Relaxed structures: ScInGaN3

Hydrostatic pressure was applied to ScInGaN3. The atoms and the lattice relaxed at each pressure.

ScInGaN3 (P3m1), relaxed in r2SCAN (VASP):
{"group": "P3m1", "cell": {"a": 3.177, "c": 7.679}, "sites": [["Ga", "1c", "2/3", "1/3", 0.6619], ["In", "1a", 0, 0, 0.9971], ["N", "1a", 0, 0, 0.5083], ["N", "1b", "1/3", "2/3", 0.8138], ["N", "1c", "2/3", "1/3", 0.1765], ["Sc", "1b", "1/3", "2/3", 0.3424]]}

ScInGaN3 (P3m1), relaxed in WC (GPAW):
{"group": "P3m1", "cell": {"a": 3.169, "c": 7.643}, "sites": [["Ga", "1c", "2/3", "1/3", 0.6611], ["In", "1a", 0, 0, 0.9983], ["N", "1a", 0, 0, 0.5056], ["N", "1b", "1/3", "2/3", 0.8149], ["N", "1c", "2/3", "1/3", 0.1781], ["Sc", "1b", "1/3", "2/3", 0.342]]}

ScInGaN3 (P3m1), at 3 GPa, relaxed in r2SCAN (VASP):
{"group": "P3m1", "cell": {"a": 3.163, "c": 7.643}, "sites": [["Ga", "1c", "2/3", "1/3", 0.6619], ["In", "1a", 0, 0, 0.9971], ["N", "1a", 0, 0, 0.5084], ["N", "1b", "1/3", "2/3", 0.8136], ["N", "1c", "2/3", "1/3", 0.1764], ["Sc", "1b", "1/3", "2/3", 0.3425]]}

ScInGaN3 (P3m1), at 3 GPa, relaxed in PBEsol (VASP):
{"group": "P3m1", "cell": {"a": 3.153, "c": 7.604}, "sites": [["Ga", "1c", "2/3", "1/3", 0.661], ["In", "1a", 0, 0, 0.9978], ["N", "1a", 0, 0, 0.5073], ["N", "1b", "1/3", "2/3", 0.8133], ["N", "1c", "2/3", "1/3", 0.1781], ["Sc", "1b", "1/3", "2/3", 0.3425]]}

ScInGaN3 (P3m1), at 3 GPa, relaxed in WC (GPAW):
{"group": "P3m1", "cell": {"a": 3.155, "c": 7.606}, "sites": [["Ga", "1c", "2/3", "1/3", 0.6611], ["In", "1a", 0, 0, 0.9983], ["N", "1a", 0, 0, 0.5057], ["N", "1b", "1/3", "2/3", 0.8148], ["N", "1c", "2/3", "1/3", 0.178], ["Sc", "1b", "1/3", "2/3", 0.3421]]}

ScInGaN3 (P3m1), at 6 GPa, relaxed in r2SCAN (VASP):
{"group": "P3m1", "cell": {"a": 3.149, "c": 7.609}, "sites": [["Ga", "1c", "2/3", "1/3", 0.6618], ["In", "1a", 0, 0, 0.997], ["N", "1a", 0, 0, 0.5086], ["N", "1b", "1/3", "2/3", 0.8136], ["N", "1c", "2/3", "1/3", 0.1765], ["Sc", "1b", "1/3", "2/3", 0.3425]]}

ScInGaN3 (P3m1), at 6 GPa, relaxed in PBEsol (VASP):
{"group": "P3m1", "cell": {"a": 3.139, "c": 7.569}, "sites": [["Ga", "1c", "2/3", "1/3", 0.661], ["In", "1a", 0, 0, 0.9978], ["N", "1a", 0, 0, 0.5074], ["N", "1b", "1/3", "2/3", 0.8131], ["N", "1c", "2/3", "1/3", 0.178], ["Sc", "1b", "1/3", "2/3", 0.3426]]}

ScInGaN3 (P3m1), at 6 GPa, relaxed in WC (GPAW):
{"group": "P3m1", "cell": {"a": 3.141, "c": 7.571}, "sites": [["Ga", "1c", "2/3", "1/3", 0.661], ["In", "1a", 0, 0, 0.9982], ["N", "1a", 0, 0, 0.5058], ["N", "1b", "1/3", "2/3", 0.8148], ["N", "1c", "2/3", "1/3", 0.1781], ["Sc", "1b", "1/3", "2/3", 0.3421]]}

ScInGaN3 (P3m1), at 12 GPa, relaxed in r2SCAN (VASP):
{"group": "P3m1", "cell": {"a": 3.124, "c": 7.546}, "sites": [["Ga", "1c", "2/3", "1/3", 0.6617], ["In", "1a", 0, 0, 0.9968], ["N", "1a", 0, 0, 0.5089], ["N", "1b", "1/3", "2/3", 0.8134], ["N", "1c", "2/3", "1/3", 0.1765], ["Sc", "1b", "1/3", "2/3", 0.3426]]}

ScInGaN3 (P3m1), at 12 GPa, relaxed in PBEsol (VASP):
{"group": "P3m1", "cell": {"a": 3.114, "c": 7.504}, "sites": [["Ga", "1c", "2/3", "1/3", 0.6609], ["In", "1a", 0, 0, 0.9976], ["N", "1a", 0, 0, 0.5078], ["N", "1b", "1/3", "2/3", 0.813], ["N", "1c", "2/3", "1/3", 0.178], ["Sc", "1b", "1/3", "2/3", 0.3427]]}

ScInGaN3 (P3m1), at 12 GPa, relaxed in WC (GPAW):
{"group": "P3m1", "cell": {"a": 3.117, "c": 7.508}, "sites": [["Ga", "1c", "2/3", "1/3", 0.6609], ["In", "1a", 0, 0, 0.9981], ["N", "1a", 0, 0, 0.506], ["N", "1b", "1/3", "2/3", 0.8148], ["N", "1c", "2/3", "1/3", 0.1781], ["Sc", "1b", "1/3", "2/3", 0.3421]]}
